Relaxed structures: GaCo

Films of GaCo with (110) faces were cut to different thicknesses. Each has the bulk's composition, and bare surfaces. The in-plane lattice was held at the bulk's, and all atoms relaxed.

The (110) surface of GaCo (Pm-3m), 4.1 Å film, relaxed in PBE (Quantum ESPRESSO):
4
Lattice="2.8831 0 0 0 4.0773 0 0 0 15.0377" pbc="T T F"
Ga 0 2.039 6.317
Co 1.442 0 6.655
Co 1.442 2.039 8.383
Ga 0 0 8.721

The (110) surface of GaCo (Pm-3m), 12.2 Å film, relaxed in PBE (Quantum ESPRESSO):
12
Lattice="2.8831 0 0 0 4.0773 0 0 0 23.1884" pbc="T T F"
Ga 0 2.039 6.298
Co 1.442 0 6.605
Ga 0 0 8.531
Co 1.442 2.039 8.571
Co 1.442 0 10.588
Ga 0 2.039 10.565
Ga 0 0 12.623
Co 1.442 2.039 12.601
Co 1.442 0 14.617
Ga 0 2.039 14.657
Co 1.442 2.039 16.583
Ga 0 0 16.89

The (110) surface of GaCo (Pm-3m), 16.3 Å film, relaxed in PBE (Quantum ESPRESSO):
16
Lattice="2.8831 0 0 0 4.0773 0 0 0 27.2637" pbc="T T F"
Ga 0 2.039 6.29
Co 1.442 0 6.606
Ga 0 0 8.529
Co 1.442 2.039 8.571
Co 1.442 0 10.594
Ga 0 2.039 10.561
Ga 0 0 12.611
Co 1.442 2.039 12.618
Co 1.442 0 14.646
Ga 0 2.039 14.653
Ga 0 0 16.703
Co 1.442 2.039 16.67
Co 1.442 0 18.693
Ga 0 2.039 18.735
Co 1.442 2.039 20.658
Ga 0 0 20.973
